Relaxed structures: VTa3Si4

The amount of W in VTa3Si4 was varied, by putting it in place of one Ta atom (site 2 of 3) in cells of 32 and 16 atoms. In each cell the atoms and the lattice relaxed.

W substituting for Ta (site 2 of 3) in VTa3Si4 (Pmm2), 8.33% W, relaxed in LDA (VASP):
{"group": "Amm2", "cell": {"a": 7.881, "b": 12.463, "c": 9.568}, "sites": [["Si", "4c", 0.2453, 0, 0.555], ["Si", "4c", 0.2482, 0, 0.0565], ["Si", "8f", 0.2398, 0.1254, 0.3202], ["Si", "8f", 0.2425, 0.1212, 0.822], ["Si", "8f", 0.2466, 0.2492, 0.5574], ["Ta", "2b", 0.5, 0, 0.3838], ["Ta", "4d", 0, 0.1247, 0.6368], ["Ta", "4d", 0, 0.1253, 0.1344], ["Ta", "4e", 0.5, 0.1242, 0.6381], ["Ta", "4e", 0.5, 0.125, 0.1362], ["Ta", "4e", 0.5, 0.2492, 0.8833], ["V", "2a", 0, 0, 0.3843], ["V", "2a", 0, 0, 0.8864], ["V", "4d", 0, 0.2492, 0.8839], ["W", "2b", 0.5, 0, 0.8867]]}

W substituting for Ta (site 2 of 3) in VTa3Si4 (Pmm2), 16.7% W, relaxed in LDA (VASP):
16
Lattice="-3.0942 0 -4.8231 3.0942 0 -4.8231 0 -7.8406 0" pbc="T T T"
Si 0.043 -5.939 -6.709
Si 0.043 -1.902 -6.709
Ta 0.004 -3.92 -4.952
Ta -0.003 0 -4.941
Si -1.547 -5.894 -4.148
Si 1.547 -5.922 -4.141
Si -1.547 -1.947 -4.148
Si 1.547 -1.919 -4.141
W -1.547 -3.92 -2.524
Ta 1.547 -3.92 -2.499
V -1.547 0 -2.522
V 1.547 0 -2.506
Si -0.043 -5.939 -1.886
Si -0.043 -1.902 -1.886
Ta -0.004 -3.92 -0.129
Ta 0.003 0 -0.118
